Monoclinic Hf3ZrSi2N2 from first principles

This crystal was built from Hf3ZrC2N2 (Pm; itself made from HfN by substitution) by replacing C by Si.

Method
VASP relaxed the cell in PBEsol, with PBE PAW potentials (N, Si, Zr_sv, Hf_pv), a 520 eV cutoff, Gaussian smearing of 0.1 eV. A copy was also relaxed with the machine-learned potential PET-MAD-S 1.6.

Computing times, on virtual CPUs of a shared server
Method | k-points | One run
PBEsol (VASP) | 7×11×7 | 2.8 min on 2 CPUs
LAK (VASP) | 7×11×7 | 4 min on 4 CPUs
PET-MAD-S 1.6 | n/a | under 1 s on 1 CPU
One run is the wall time to compute the 8-atom cell from scratch, at fixed geometry with those k-points, plus any analysis of its bands, orbitals and charges, which differs between methods.

The cell's proportions changed by 28% as it relaxed. The density of states is a broadened average over interpolated bands, and can be 20% or more from the value at the Fermi level itself.

Structure
The crystal is monoclinic (Pm). Its primitive cell in JSON:
{"lattice_angstrom": [[-1.8376, 0.0, -6.6045], [0.0, 3.2683, 0.0], [5.464, 0.0, 0.0114]], "species": ["Si", "Si", "N", "N", "Zr", "Hf", "Hf", "Hf"], "fractional": [[0.2378, 0.5, 0.1703], [0.2596, 0.0, 0.8279], [0.7572, 0.0, 0.2667], [0.7492, 0.5, 0.7355], [0.5393, 0.0, 0.5137], [0.9214, 0.0, 0.9719], [0.5789, 0.5, 0.0278], [0.9567, 0.5, 0.4861]]}

Properties
Property | PBEsol | PET-MAD-S 1.6
Formation energy (eV/atom) | −1.225 | −1.186
Volume per atom (Å³) | 14.73 | 14.90
Bulk modulus (GPa) | n/a | 147
Density of states within 0.4 eV of E_F (states/eV per atom) | 0.38 | n/a

It has no band gap in PBEsol, and the states at the Fermi level are mainly Hf d and Zr d.

Stability
At 0 K, PET-MAD-S 1.6 finds no imaginary vibration in a supercell of 16 atoms.